Relaxed structures: Cs2BaCd2S4

In Cs2BaCd2S4, a fraction x of the Cd atoms was replaced by Hg. Every composition used one cell of 9 atoms with 2 of these sites, and the atoms and the lattice relaxed.

Cs2BaCd2S4 (C2/m), relaxed in r2SCAN (VASP):
{"group": "C2/m", "cell": {"a": 16.944, "b": 4.395, "c": 8.399, "beta": 110.55}, "sites": [["Ba", "2a", 0, 0, 0], ["Cd", "4i", 0.1717, 0.5, 0.9718], ["Cs", "4i", 0.1255, 0, 0.5444], ["S", "4i", 0.0266, 0.5, 0.7594], ["S", "4i", 0.2075, 0, 0.1589]]}

Cs2BaCdHgS4 (Cm), relaxed in PBEsol (GPAW):
{"group": "Cm", "cell": {"a": 16.686, "b": 4.342, "c": 8.27, "beta": 110.66}, "sites": [["Ba", "2a", 0.0022, 0, 0.0041], ["Cd", "2a", 0.3294, 0, 0.0266], ["Cs", "2a", 0.1261, 0, 0.5505], ["Cs", "2a", 0.373, 0.5, 0.4493], ["Hg", "2a", 0.1679, 0.5, 0.9691], ["S", "2a", 0.0221, 0.5, 0.7505], ["S", "2a", 0.2102, 0, 0.1653], ["S", "2a", 0.2942, 0.5, 0.8391], ["S", "2a", 0.4749, 0, 0.2455]]}

Cs2BaHg2S4 (C2/m), relaxed in PBEsol (GPAW):
{"group": "C2/m", "cell": {"a": 16.697, "b": 4.362, "c": 8.252, "beta": 110.55}, "sites": [["Ba", "2a", 0, 0, 0], ["Cs", "4i", 0.1279, 0, 0.555], ["Hg", "4i", 0.1662, 0.5, 0.9723], ["S", "4i", 0.0212, 0.5, 0.7494], ["S", "4i", 0.2084, 0, 0.1644]]}
